Crystal record: Sr2In6Si (P-3m1)

This crystal was derived from Sr2In6Sn (P-3m1) by replacing Sn by Si.

How was it computed?
The geometry is from r2SCAN (500 eV cutoff) under symmetry constraints. Values from the hybrid HSE06, PBEsol and the machine-learned potential MACE-MPA-0 follow a separate relaxation.

Computing times, on virtual CPUs of a shared AMD EPYC server
Method | k-points | One run
r2SCAN | 6×6×5 | 55 s on 1 CPU
PBEsol | 6×6×5 | 31 s on 1 CPU
r2SCAN+SOC | 6×6×5 | 60 s on 2 CPUs
HSE06 | 6×6×5 | 50 s on 6 CPUs
MACE-MPA-0 | n/a | under 1 s on 1 CPU
One run is the wall time to compute the 9-atom cell from scratch, at fixed geometry with those k-points, plus any analysis of its bands, orbitals and charges, which differs between methods.

HSE06 tends to make a metal's bands too wide and its moments too large, so a GGA is often nearer to measurement. The density of states is a broadened average over interpolated bands, and can be 20% or more from the value at the Fermi level itself.

What does the calculation predict?
Formation energy (eV/atom): r2SCAN gives −0.318, HSE06 gives −0.257, PBEsol gives −0.278, MACE-MPA-0 gives −0.235
Volume per atom (Å³): r2SCAN gives 27.15, HSE06 gives 27.34, PBEsol gives 26.24, MACE-MPA-0 gives 27.68
Bulk modulus (GPa): r2SCAN gives 43, HSE06 gives 41, PBEsol gives 44, MACE-MPA-0 gives 35
Density of states at E_F (states/eV per atom): r2SCAN gives 0.42, HSE06 gives 0.40, PBEsol gives 0.45
Shear modulus (GPa): r2SCAN gives 20, HSE06 gives 20, PBEsol gives 21, MACE-MPA-0 gives 10
Debye temperature from elasticity (K): r2SCAN gives 200, HSE06 gives 199, PBEsol gives 203, MACE-MPA-0 gives 143
Highest phonon at Γ (cm⁻¹): PBEsol gives 246, MACE-MPA-0 gives 186

It has no band gap in r2SCAN. It has none in HSE06 either.

What is known of its stability?
At 0 K, PBEsol finds no imaginary vibration at the zone centre, though MACE-MPA-0 finds a vibration that is very soft or unstable.

Where are the atoms?
Trigonal, P-3m1 (No. 164), with a = 6.676 Å, c = 6.332 Å
Sr 2d (1/3, 2/3, 0.149)
In 6i (0.3497, 0.1749, 0.320)
Si 1a (0, 0, 0)